RuNiSi (P-62m)

The starting structure is that of ZrRuSi (P-62m), with Zr replaced by Ni.

How was it computed?
VASP relaxed the cell in r2SCAN, with PBE PAW potentials (Si, Ni, Ru_pv), a 450 eV cutoff, Gaussian smearing of 0.1 eV. A copy was also relaxed with PBEsol (VASP) and the machine-learned potential PET-OMat-S.

Computing times, on virtual CPUs of a shared Intel Xeon server
Method | k-points | One run
r2SCAN (VASP) | 6×6×11 | 3.3 min on 2 CPUs
PBEsol (VASP) | 6×6×11 | 87 s on 1 CPU
PET-OMat-S | n/a | under 1 s on 1 CPU
One run is the wall time to compute the 9-atom cell from scratch, at fixed geometry with those k-points, plus any analysis of its bands, orbitals and charges, which differs between methods.

The properties listed below are for a state with no moment on Ni. The density of states is a broadened average over interpolated bands, and can be 20% or more from the value at the Fermi level itself.

Where are the atoms?
{"space_group": "P-62m (No. 189)", "abc_angstrom": [6.635, 6.635, 2.872], "angles": [90, 90, 120], "sites": [["Si", "1b", 0, 0, 0.5], ["Si", "2c", 0.3333, 0.6667, 0], ["Ni", "3g", 0, 0.6199, 0.5], ["Ru", "3f", 0, 0.2843, 0]]}

What does the calculation predict?
Property | r2SCAN | PBEsol | PET-OMat-S
Formation energy (eV/atom) | −0.349 | −0.402 | −0.357
Volume per atom (Å³) | 12.17 | 12.03 | 12.51
Bulk modulus (GPa) | n/a | n/a | 210
Density of states at E_F (states/eV per atom) | 1.02 | 1.10 | n/a

It has no band gap in r2SCAN, and the states at the Fermi level are mainly Ni d and Ru d.

What is known of its stability?
At 0 K, PET-OMat-S finds no imaginary vibration in a supercell of 18 atoms.